Relaxed structures: SrCa7

In SrCa7, one Sr atom in 4 was replaced by Na, Y or La. All runs used one cell of 32 atoms, in which the atoms and the lattice relaxed.

Na substituting for Sr in SrCa7 (Fm-3m), 1 in 4, relaxed in r2SCAN:
{"group": "Pm-3m", "cell": {"a": 11.226}, "sites": [["Ca", "1b", 0.5, 0.5, 0.5], ["Ca", "3d", 0, 0, 0.5], ["Ca", "12i", 0, 0.2468, 0.2468], ["Ca", "12j", 0.249, 0.249, 0.5], ["Na", "1a", 0, 0, 0], ["Sr", "3c", 0, 0.5, 0.5]]}

Na substituting for Sr in SrCa7 (Fm-3m), 1 in 4, relaxed in PBEsol:
{"group": "Pm-3m", "cell": {"a": 10.991}, "sites": [["Ca", "1b", 0.5, 0.5, 0.5], ["Ca", "3d", 0, 0, 0.5], ["Ca", "12i", 0, 0.2471, 0.2471], ["Ca", "12j", 0.2491, 0.2491, 0.5], ["Na", "1a", 0, 0, 0], ["Sr", "3c", 0, 0.5, 0.5]]}

Na substituting for Sr in SrCa7 (Fm-3m), 1 in 4, relaxed in r2SCAN+SOC:
{"group": "Pm-3m", "cell": {"a": 11.225}, "sites": [["Ca", "1b", 0.5, 0.5, 0.5], ["Ca", "3d", 0, 0, 0.5], ["Ca", "12i", 0, 0.2468, 0.2468], ["Ca", "12j", 0.249, 0.249, 0.5], ["Na", "1a", 0, 0, 0], ["Sr", "3c", 0, 0.5, 0.5]]}

Y substituting for Sr in SrCa7 (Fm-3m), 1 in 4, relaxed in r2SCAN:
{"group": "Pm-3m", "cell": {"a": 11.205}, "sites": [["Ca", "1b", 0.5, 0.5, 0.5], ["Ca", "3d", 0, 0, 0.5], ["Ca", "12i", 0, 0.244, 0.244], ["Ca", "12j", 0.2491, 0.2491, 0.5], ["Sr", "3c", 0, 0.5, 0.5], ["Y", "1a", 0, 0, 0]]}

Y substituting for Sr in SrCa7 (Fm-3m), 1 in 4, relaxed in PBEsol:
{"group": "Pm-3m", "cell": {"a": 10.966}, "sites": [["Ca", "1b", 0.5, 0.5, 0.5], ["Ca", "3d", 0, 0, 0.5], ["Ca", "12i", 0, 0.2441, 0.2441], ["Ca", "12j", 0.2491, 0.2491, 0.5], ["Sr", "3c", 0, 0.5, 0.5], ["Y", "1a", 0, 0, 0]]}

Y substituting for Sr in SrCa7 (Fm-3m), 1 in 4, relaxed in r2SCAN+SOC:
{"group": "Pm-3m", "cell": {"a": 11.205}, "sites": [["Ca", "1b", 0.5, 0.5, 0.5], ["Ca", "3d", 0, 0, 0.5], ["Ca", "12i", 0, 0.2439, 0.2439], ["Ca", "12j", 0.2492, 0.2492, 0.5], ["Sr", "3c", 0, 0.5, 0.5], ["Y", "1a", 0, 0, 0]]}

La substituting for Sr in SrCa7 (Fm-3m), 1 in 4, relaxed in r2SCAN:
{"group": "Pm-3m", "cell": {"a": 11.234}, "sites": [["Ca", "1b", 0.5, 0.5, 0.5], ["Ca", "3d", 0, 0, 0.5], ["Ca", "12i", 0, 0.2463, 0.2463], ["Ca", "12j", 0.2492, 0.2492, 0.5], ["La", "1a", 0, 0, 0], ["Sr", "3c", 0, 0.5, 0.5]]}

La substituting for Sr in SrCa7 (Fm-3m), 1 in 4, relaxed in PBEsol:
{"group": "Pm-3m", "cell": {"a": 10.986}, "sites": [["Ca", "1b", 0.5, 0.5, 0.5], ["Ca", "3d", 0, 0, 0.5], ["Ca", "12i", 0, 0.2461, 0.2461], ["Ca", "12j", 0.2492, 0.2492, 0.5], ["La", "1a", 0, 0, 0], ["Sr", "3c", 0, 0.5, 0.5]]}

La substituting for Sr in SrCa7 (Fm-3m), 1 in 4, relaxed in r2SCAN+SOC:
{"group": "Pm-3m", "cell": {"a": 11.234}, "sites": [["Ca", "1b", 0.5, 0.5, 0.5], ["Ca", "3d", 0, 0, 0.5], ["Ca", "12i", 0, 0.2462, 0.2462], ["Ca", "12j", 0.2493, 0.2493, 0.5], ["La", "1a", 0, 0, 0], ["Sr", "3c", 0, 0.5, 0.5]]}
